Relaxed structures: TiNi2Si6

Biaxial strain was applied to TiNi2Si6 in the (010) plane. Positive strain is tensile. Indices refer to the conventional cell of the ordered crystal (Immm). The atoms and the rest of the lattice relaxed, so that the only stress is the imposed one.

TiNi2Si6 (Immm), relaxed in PBEsol (VASP):
{"group": "Immm", "cell": {"a": 3.648, "b": 6.499, "c": 10.583}, "sites": [["Ni", "4i", 0, 0, 0.1927], ["Si", "4g", 0, 0.2093, 0], ["Si", "8l", 0, 0.2815, 0.3308], ["Ti", "2c", 0, 0, 0.5]]}

TiNi2Si6 (Immm), -2% biaxial strain in the (010) plane, relaxed in r2SCAN (VASP):
{"group": "Immm", "cell": {"a": 3.574, "b": 6.621, "c": 10.434}, "sites": [["Ni", "4i", 0, 0, 0.1917], ["Si", "4g", 0, 0.2098, 0], ["Si", "8l", 0, 0.2795, 0.3311], ["Ti", "2c", 0, 0, 0.5]]}

TiNi2Si6 (Immm), -2% biaxial strain in the (010) plane, relaxed in PBEsol (VASP):
{"group": "Immm", "cell": {"a": 3.575, "b": 6.614, "c": 10.372}, "sites": [["Ni", "4i", 0, 0, 0.1934], ["Si", "4g", 0, 0.2117, 0], ["Si", "8l", 0, 0.2803, 0.3315], ["Ti", "2c", 0, 0, 0.5]]}

TiNi2Si6 (Immm), -1% biaxial strain in the (010) plane, relaxed in r2SCAN (VASP):
{"group": "Immm", "cell": {"a": 3.611, "b": 6.564, "c": 10.54}, "sites": [["Ni", "4i", 0, 0, 0.1914], ["Si", "4g", 0, 0.2087, 0], ["Si", "8l", 0, 0.2801, 0.3308], ["Ti", "2c", 0, 0, 0.5]]}

TiNi2Si6 (Immm), -1% biaxial strain in the (010) plane, relaxed in PBEsol (VASP):
{"group": "Immm", "cell": {"a": 3.611, "b": 6.557, "c": 10.477}, "sites": [["Ni", "4i", 0, 0, 0.193], ["Si", "4g", 0, 0.2106, 0], ["Si", "8l", 0, 0.2808, 0.3312], ["Ti", "2c", 0, 0, 0.5]]}

TiNi2Si6 (Immm), +1% biaxial strain in the (010) plane, relaxed in r2SCAN (VASP):
{"group": "Immm", "cell": {"a": 3.684, "b": 6.445, "c": 10.753}, "sites": [["Ni", "4i", 0, 0, 0.1907], ["Si", "4g", 0, 0.2062, 0], ["Si", "8l", 0, 0.2815, 0.33], ["Ti", "2c", 0, 0, 0.5]]}

TiNi2Si6 (Immm), +1% biaxial strain in the (010) plane, relaxed in PBEsol (VASP):
{"group": "Immm", "cell": {"a": 3.684, "b": 6.437, "c": 10.689}, "sites": [["Ni", "4i", 0, 0, 0.1924], ["Si", "4g", 0, 0.2081, 0], ["Si", "8l", 0, 0.2822, 0.3304], ["Ti", "2c", 0, 0, 0.5]]}

TiNi2Si6 (Immm), +2% biaxial strain in the (010) plane, relaxed in r2SCAN (VASP):
{"group": "Immm", "cell": {"a": 3.72, "b": 6.378, "c": 10.86}, "sites": [["Ni", "4i", 0, 0, 0.1904], ["Si", "4g", 0, 0.2051, 0], ["Si", "8l", 0, 0.2822, 0.3296], ["Ti", "2c", 0, 0, 0.5]]}

TiNi2Si6 (Immm), +2% biaxial strain in the (010) plane, relaxed in PBEsol (VASP):
{"group": "Immm", "cell": {"a": 3.721, "b": 6.368, "c": 10.795}, "sites": [["Ni", "4i", 0, 0, 0.192], ["Si", "4g", 0, 0.2072, 0], ["Si", "8l", 0, 0.2829, 0.3301], ["Ti", "2c", 0, 0, 0.5]]}

TiNi2Si6 (Immm), +2% biaxial strain in the (010) plane, other dimensions held, relaxed in r2SCAN (VASP):
{"group": "Immm", "cell": {"a": 3.72, "b": 6.505, "c": 10.86}, "sites": [["Ni", "4i", 0, 0, 0.1902], ["Si", "4g", 0, 0.2053, 0], ["Si", "8l", 0, 0.2813, 0.3297], ["Ti", "2c", 0, 0, 0.5]]}

TiNi2Si6 (Immm), +2% biaxial strain in the (010) plane, other dimensions held, relaxed in PBEsol (VASP):
{"group": "Immm", "cell": {"a": 3.721, "b": 6.499, "c": 10.795}, "sites": [["Ni", "4i", 0, 0, 0.1919], ["Si", "4g", 0, 0.2073, 0], ["Si", "8l", 0, 0.282, 0.3302], ["Ti", "2c", 0, 0, 0.5]]}
